Relaxed structures: Ta2NbVN4

One point defect at a time was put into Ta2NbVN4: Nb-on-V antisite; Nb vacancy. The perfect cell has 32 atoms. Its lattice was held, and the atoms relaxed.

Ta2NbVN4 (Pmm2), relaxed in PBEsol:
{"group": "Pmm2", "cell": {"a": 2.889, "b": 5.617, "c": 4.993}, "sites": [["N", "2g", 0, 0.2461, 0.6615], ["N", "2h", 0.5, 0.2425, 0.172], ["Nb", "1c", 0.5, 0, 0.8347], ["Ta", "1b", 0, 0.5, 0.3332], ["Ta", "1d", 0.5, 0.5, 0.833], ["V", "1a", 0, 0, 0.3319]]}

A neutral Nb-on-V antisite in Ta2NbVN4 (Pmm2), 32-atom cell, relaxed in r2SCAN:
{"group": "Fmm2", "cell": {"a": 11.295, "b": 11.619, "c": 10.036}, "sites": [["N", "8d", 0.1231, 0, 0.1687], ["N", "8d", 0.1255, 0, 0.6666], ["N", "16e", 0.1215, 0.1253, 0.414], ["N", "16e", 0.1237, 0.2498, 0.669], ["N", "16e", 0.1239, 0.1265, 0.9158], ["Nb", "4a", 0, 0, 0.8342], ["Nb", "8c", 0, 0.1256, 0.0847], ["Nb", "8c", 0, 0.1258, 0.5808], ["Ta", "8b", 0.25, 0.25, 0.3334], ["Ta", "8d", 0.2473, 0, 0.3334], ["Ta", "16e", 0.2499, 0.1252, 0.0834], ["V", "4a", 0, 0, 0.3341], ["V", "8c", 0, 0.2487, 0.3338]]}

A neutral Nb-on-V antisite in Ta2NbVN4 (Pmm2), 32-atom cell, relaxed in PBEsol:
{"group": "Fmm2", "cell": {"a": 11.234, "b": 11.557, "c": 9.986}, "sites": [["N", "8d", 0.1227, 0, 0.1691], ["N", "8d", 0.1253, 0, 0.6666], ["N", "16e", 0.1211, 0.1252, 0.4136], ["N", "16e", 0.1234, 0.2498, 0.6694], ["N", "16e", 0.1235, 0.1268, 0.9157], ["Nb", "4a", 0, 0, 0.834], ["Nb", "8c", 0, 0.1257, 0.0848], ["Nb", "8c", 0, 0.1257, 0.581], ["Ta", "8b", 0.25, 0.25, 0.3334], ["Ta", "8d", 0.2475, 0, 0.3334], ["Ta", "16e", 0.2499, 0.1252, 0.0834], ["V", "4a", 0, 0, 0.3337], ["V", "8c", 0, 0.2487, 0.3337]]}

A neutral Nb vacancy in Ta2NbVN4 (Pmm2), 32-atom cell, spin-polarized, relaxed in r2SCAN:
{"group": "Fmm2", "cell": {"a": 11.295, "b": 11.619, "c": 10.036}, "sites": [["N", "8d", 0.1228, 0, 0.7903], ["N", "8d", 0.1233, 0, 0.2782], ["N", "16e", 0.1204, 0.2482, 0.2909], ["N", "16e", 0.1241, 0.1246, 0.041], ["N", "16e", 0.1263, 0.1311, 0.5498], ["Nb", "4a", 0, 0, 0.956], ["Nb", "8c", 0, 0.2445, 0.4613], ["Ta", "8b", 0.25, 0.25, 0.4605], ["Ta", "8d", 0.2357, 0, 0.4578], ["Ta", "16e", 0.2497, 0.125, 0.2078], ["V", "8c", 0, 0.1196, 0.2064], ["V", "8c", 0, 0.1284, 0.7099]]}

A neutral Nb vacancy in Ta2NbVN4 (Pmm2), 32-atom cell, spin-polarized, relaxed in PBEsol:
{"group": "Fmm2", "cell": {"a": 11.234, "b": 11.557, "c": 9.986}, "sites": [["N", "8d", 0.1222, 0, 0.79], ["N", "8d", 0.1227, 0, 0.2782], ["N", "16e", 0.1199, 0.2485, 0.2903], ["N", "16e", 0.124, 0.1244, 0.0412], ["N", "16e", 0.126, 0.131, 0.5502], ["Nb", "4a", 0, 0, 0.9564], ["Nb", "8c", 0, 0.2444, 0.4608], ["Ta", "8b", 0.25, 0.25, 0.4607], ["Ta", "8d", 0.2357, 0, 0.4581], ["Ta", "16e", 0.2496, 0.1251, 0.208], ["V", "8c", 0, 0.1202, 0.2068], ["V", "8c", 0, 0.1279, 0.7092]]}
